Relaxed structures: Ag2O3

One point defect at a time was put into Ag2O3: O vacancy (3-fold site); O vacancy (2-fold site); Ag vacancy. The perfect cell has 30 atoms. Its lattice was held, and the atoms relaxed.

A neutral O vacancy (3-fold site) in Ag2O3 (Fdd2), 30-atom cell, relaxed in PBE:
29
Lattice="5.2899 0 5.8024 5.2899 0 -5.8024 -5.2899 6.4737 0" pbc="T T T"
O 2.639 3.066 -5.094
O 5.193 0.008 -4.164
Ag 1.179 3.821 -3.967
Ag 4.016 2.595 -3.749
O 2.4 5.436 -3.528
O 2.87 1.078 -3.076
Ag 6.65 0.603 -2.966
Ag -1.403 5.843 -2.823
O -0.195 4.245 -2.479
O 5.463 2.15 -2.339
O 8.118 0.931 -1.593
O -2.775 5.358 -1.363
Ag 3.903 5.651 -1.375
O 2.609 3.986 -1.101
Ag 1.453 0.597 -0.927
O 0.247 2.15 -0.496
O 5.199 4.332 -0.531
Ag 0.867 4.066 -0.089
O 0.341 6.1 -0.145
Ag 3.949 2.803 0.038
O 2.852 1.101 0.46
Ag -1.402 5.875 0.951
Ag 6.833 0.525 1.237
O 5.392 2.2 1.314
O -0.309 4.262 1.56
O 2.656 3.215 2.573
O 5.392 0.151 3.524
Ag 4.077 2.532 3.79
Ag 1.304 3.782 3.897

A neutral O vacancy (2-fold site) in Ag2O3 (Fdd2), 30-atom cell, relaxed in PBE:
29
Lattice="5.2899 0 5.8024 5.2899 0 -5.8024 -5.2899 6.4737 0" pbc="T T T"
O 2.645 3.237 -5.15
Ag 4.054 2.669 -3.882
Ag 1.236 3.804 -3.882
O 2.92 1.043 -3.444
O 2.37 5.431 -3.444
Ag 6.546 0.608 -2.94
Ag -1.256 5.866 -2.94
O 5.385 2.204 -2.397
O -0.095 4.27 -2.397
O 8.133 1.064 -1.425
O -2.843 5.41 -1.425
O 2.645 3.237 -1.239
Ag 1.411 0.601 -0.983
Ag 3.879 5.872 -0.983
O 0.176 2.157 -0.444
O 5.114 4.317 -0.444
O 5.29 0 -0.263
Ag 4.053 2.627 0.012
Ag 1.237 3.846 0.012
O 2.784 1.068 0.495
O 2.506 5.406 0.495
Ag 6.728 0.595 0.963
Ag -1.438 5.879 0.963
O 5.467 2.142 1.456
O -0.177 4.331 1.456
O 2.645 3.237 2.647
O 5.29 0 3.568
Ag 4.059 2.623 3.897
Ag 1.231 3.851 3.897

A neutral Ag vacancy in Ag2O3 (Fdd2), 30-atom cell, spin-polarized, relaxed in PBE:
29
Lattice="5.2899 0 5.8024 5.2899 0 -5.8024 -5.2899 6.4737 0" pbc="T T T"
O 2.626 3.234 -5.121
O -0.019 6.44 -4.166
Ag 4.07 2.646 -3.903
Ag 1.227 3.816 -3.843
O 2.837 1.077 -3.363
O 2.457 5.418 -3.439
Ag 6.695 0.616 -2.95
Ag -1.42 5.86 -2.897
O 5.437 2.152 -2.464
O -0.162 4.311 -2.385
O 8.084 1.094 -1.474
O -2.855 5.39 -1.447
Ag 1.386 0.58 -0.976
O 2.864 3.12 -1.016
Ag 3.871 5.906 -1.03
O 4.942 4.279 -0.617
O 0.223 2.19 -0.49
O 5.314 0.058 -0.273
Ag 1.365 3.808 0.047
O 2.691 1.041 0.458
O 2.517 5.448 0.469
Ag -1.43 5.916 0.905
Ag 6.724 0.616 1.01
O -0.153 4.321 1.379
O 5.547 2.112 1.654
O 2.608 3.263 2.68
O 5.289 0.033 3.51
Ag 4.05 2.658 3.883
Ag 1.151 3.829 3.885
